Crystal record: LiMn4Co3O12 (Im-3)

The starting structure is that of Mn7CdO12 (Im-3), with the Mn on one of its sites replaced by Co, and Cd replaced by Li.

Method
VASP relaxed the atoms and the lattice in PBE+U, with PBE PAW potentials (Li_sv, O, Mn_pv, Co), a 520 eV cutoff, Gaussian smearing of 0.05 eV, U = 3.9 eV on Mn d, U = 3.32 eV on Co d and 5×5×5 k-points along the computed cell's own vectors. r2SCAN was run once at that geometry, with no U, from the same starting spins. The spins are collinear and spin–orbit coupling is left out, so no moment has an orbital part. An atom's moment is the part within a sphere round it, so the atoms' moments needn't add up to the cell's. In a test, such moments on V to Ni lay typically 0.2 to 0.4 μB from measured ordered moments. In a test, a search of spin orders like the one below ended with antiparallel spins for three in four known antiferromagnets, and with parallel ones for seven in eight ferromagnets.

Computing times, on virtual CPUs of a shared server
Method | k-points | Work | Runs | Total CPU time
PBE+U (VASP) | 5×5×5 | 1 cell of 20 atoms, relaxed | 12 | 13 h
r2SCAN (VASP) | 5×5×5 | 1 cell of 20 atoms, fixed geometry | 1 | 21 min
A total includes any relaxation, mostly from another method's geometry, and further runs for band edges, spin states, other properties or references, whose cells and meshes can differ.

In a metal, r2SCAN tends to overstate moments. The PBE+U formation energy is against the pure elements, each relaxed by the same method but with no U on Mn or Co. It includes the fitted corrections of Wang et al. (2021) that the Materials Project uses: −0.687 eV for each O, −1.668 eV for each Mn and −1.638 eV for each Co. In a test on known compounds, such values lay typically 0.05 eV per atom from measured enthalpies, and over 0.18 in one case of ten. It doesn't show whether the crystal is stable against other compounds.

Results
Property | Method and value
Net spin moment of the 20-atom cell | PBE+U gives 20.00 μB, r2SCAN gives 19.99 μB
Formation energy | PBE+U gives −1.644 eV/atom
Volume | PBE+U gives 9.88 Å³ per atom

In PBE+U the state given has parallel spins, and no gap or one of under 0.1 eV. Its spins started with sizes of 5 μB on Mn and 4 μB on Co. The crystal was first relaxed from a start with parallel spins, and two other patterns of signs were then tried at that geometry. The first state is the one given. The nearest other had antiparallel spins that don't cancel, with a net moment of 8.00 μB for this cell, and lay 15 meV per atom of Co or Mn above it. An order that wasn't tried may lie lower. The relaxation kept the symmetry of the atoms and their starting spins. Any distortions of under 0.02 Å were then averaged out.

Structure
The crystal is cubic (Im-3). Its 20-atom cell in POSCAR format:
LiMn4Co3O12
1.0
-3.6692 3.6692 3.6692
3.6692 -3.6692 3.6692
3.6692 3.6692 -3.6692
Li O Mn Co
1 12 4 3
Direct
0 0 0
0.1768 0.8633 0.6865
0.8232 0.1367 0.3135
0.8232 0.5096 0.6865
0.1768 0.4904 0.3135
0.8633 0.6865 0.1768
0.1367 0.3135 0.8232
0.5096 0.6865 0.8232
0.4904 0.3135 0.1768
0.6865 0.1768 0.8633
0.3135 0.8232 0.1367
0.6865 0.8232 0.5096
0.3135 0.1768 0.4904
0 0 0.5
0.5 0 0
0 0.5 0
0.5 0.5 0.5
0.5 0 0.5
0 0.5 0.5
0.5 0.5 0

Spin moments in μB, in the same order of atoms:
PBE+U: 0.00 −0.08 −0.08 −0.08 −0.08 −0.08 −0.08 −0.08 −0.08 −0.08 −0.08 −0.08 −0.08 3.57 3.57 3.57 3.57 2.09 2.09 2.09
r2SCAN: 0.00 0.01 0.01 0.01 0.01 0.01 0.01 0.01 0.01 0.01 0.01 0.01 0.01 3.31 3.31 3.31 3.31 2.02 2.02 2.02